Relaxed structures: ScAuAg

Films of ScAuAg with (100) faces were cut to different thicknesses. Each has the bulk's composition, and bare surfaces. The in-plane lattice was held at the bulk's, and all atoms relaxed.

ScAuAg (P4/nmm), relaxed in PBEsol:
{"group": "P4/nmm", "origin": 2, "cell": {"a": 3.512, "c": 8.737}, "sites": [["Ag", "2c", 0.25, 0.25, 0.4208], ["Au", "2c", 0.25, 0.25, 0.0914], ["Sc", "2c", 0.25, 0.25, 0.758]]}

ScAuAg (P4/nmm), relaxed in r2SCAN+SOC:
{"group": "P4/nmm", "origin": 2, "cell": {"a": 3.544, "c": 8.799}, "sites": [["Ag", "2c", 0.25, 0.25, 0.4215], ["Au", "2c", 0.25, 0.25, 0.0924], ["Sc", "2c", 0.25, 0.25, 0.7603]]}

The (100) surface of ScAuAg (P4/nmm), 3.5 Å film, relaxed in r2SCAN:
6
Lattice="3.5476 0 0 0 8.8184 0 0 0 14.7562" pbc="T T F"
Au 1.774 7.987 5.791
Ag 1.774 5.24 6.755
Sc 1.774 1.541 7.097
Sc 0 7.277 7.659
Ag 0 3.579 8.001
Au 0 0.831 8.965

The (100) surface of ScAuAg (P4/nmm), 3.5 Å film, relaxed in PBEsol:
6
Lattice="3.5124 0 0 0 8.7369 0 0 0 14.7562" pbc="T T F"
Au 1.756 7.886 5.817
Ag 1.756 5.185 6.743
Sc 1.756 1.535 7.069
Sc 0 7.202 7.687
Ag 0 3.552 8.013
Au 0 0.85 8.939

The (100) surface of ScAuAg (P4/nmm), 5.3 Å film, relaxed in r2SCAN:
9
Lattice="3.5476 0 0 0 8.8184 0 0 0 16.5124" pbc="T T F"
Ag 1.774 5.148 6.539
Au 1.774 7.969 6.532
Sc 1.774 2.077 6.588
Au 0 0.831 8.256
Ag 0 3.741 8.256
Sc 0 6.75 8.256
Sc 1.774 2.077 9.924
Ag 1.774 5.148 9.973
Au 1.774 7.969 9.98

The (100) surface of ScAuAg (P4/nmm), 5.3 Å film, relaxed in PBEsol:
9
Lattice="3.5124 0 0 0 8.7369 0 0 0 16.5124" pbc="T T F"
Sc 1.756 2.068 6.594
Ag 1.756 5.103 6.556
Au 1.756 7.911 6.562
Au 0 0.813 8.256
Ag 0 3.689 8.256
Sc 0 6.656 8.256
Sc 1.756 2.068 9.919
Ag 1.756 5.103 9.956
Au 1.756 7.911 9.95

The (100) surface of ScAuAg (P4/nmm), 7.0 Å film, relaxed in r2SCAN:
12
Lattice="3.5476 0 0 0 8.8184 0 0 0 18.2686" pbc="T T F"
Ag 1.774 5.148 6.493
Au 1.774 7.962 6.543
Sc 1.774 2.121 6.631
Au 0 0.819 8.208
Ag 0 3.744 8.189
Sc 0 6.715 8.189
Sc 1.774 2.103 10.079
Ag 1.774 5.075 10.08
Au 1.774 7.999 10.06
Sc 0 6.698 11.638
Au 0 0.856 11.725
Ag 0 3.671 11.775

The (100) surface of ScAuAg (P4/nmm), 7.0 Å film, relaxed in PBEsol:
12
Lattice="3.5124 0 0 0 8.7369 0 0 0 18.2686" pbc="T T F"
Ag 1.756 5.109 6.529
Sc 1.756 2.11 6.636
Au 1.756 7.905 6.586
Au 0 0.804 8.219
Ag 0 3.696 8.203
Sc 0 6.632 8.211
Au 1.756 7.933 10.05
Sc 1.756 2.105 10.057
Ag 1.756 5.041 10.065
Sc 0 6.626 11.633
Au 0 0.831 11.682
Ag 0 3.628 11.739

The (100) surface of ScAuAg (P4/nmm), 8.8 Å film, relaxed in r2SCAN:
15
Lattice="3.5476 0 0 0 8.8184 0 0 0 20.0248" pbc="T T F"
Ag 1.774 5.142 6.472
Au 1.774 7.948 6.513
Sc 1.774 2.094 6.574
Au 0 0.824 8.21
Ag 0 3.737 8.159
Sc 0 6.722 8.194
Sc 1.774 2.13 10.012
Ag 1.774 5.099 10.012
Au 1.774 8.004 10.012
Au 0 0.824 11.815
Sc 0 6.722 11.831
Ag 0 3.737 11.866
Sc 1.774 2.094 13.451
Au 1.774 7.948 13.512
Ag 1.774 5.142 13.552

The (100) surface of ScAuAg (P4/nmm), 8.8 Å film, relaxed in PBEsol:
15
Lattice="3.5124 0 0 0 8.7369 0 0 0 20.0248" pbc="T T F"
Ag 1.756 5.102 6.519
Sc 1.756 2.087 6.593
Au 1.756 7.894 6.568
Au 0 0.806 8.225
Ag 0 3.687 8.187
Sc 0 6.636 8.22
Sc 1.756 2.119 10.012
Ag 1.756 5.053 10.012
Au 1.756 7.94 10.012
Au 0 0.806 11.8
Ag 0 3.687 11.838
Sc 0 6.636 11.805
Sc 1.756 2.087 13.432
Ag 1.756 5.102 13.506
Au 1.756 7.894 13.457

The (100) surface of ScAuAg (P4/nmm), 8.8 Å film, relaxed in r2SCAN+SOC:
15
Lattice="3.5441 0 0 0 8.7988 0 0 0 20.0248" pbc="T T F"
Ag 1.772 5.138 6.475
Au 1.772 7.941 6.539
Sc 1.772 2.079 6.574
Au 0 0.821 8.205
Ag 0 3.726 8.158
Sc 0 6.707 8.201
Sc 1.772 2.117 10.012
Ag 1.772 5.082 10.012
Au 1.772 7.989 10.012
Au 0 0.821 11.82
Sc 0 6.707 11.824
Ag 0 3.726 11.866
Sc 1.772 2.079 13.451
Ag 1.772 5.138 13.55
Au 1.772 7.941 13.486
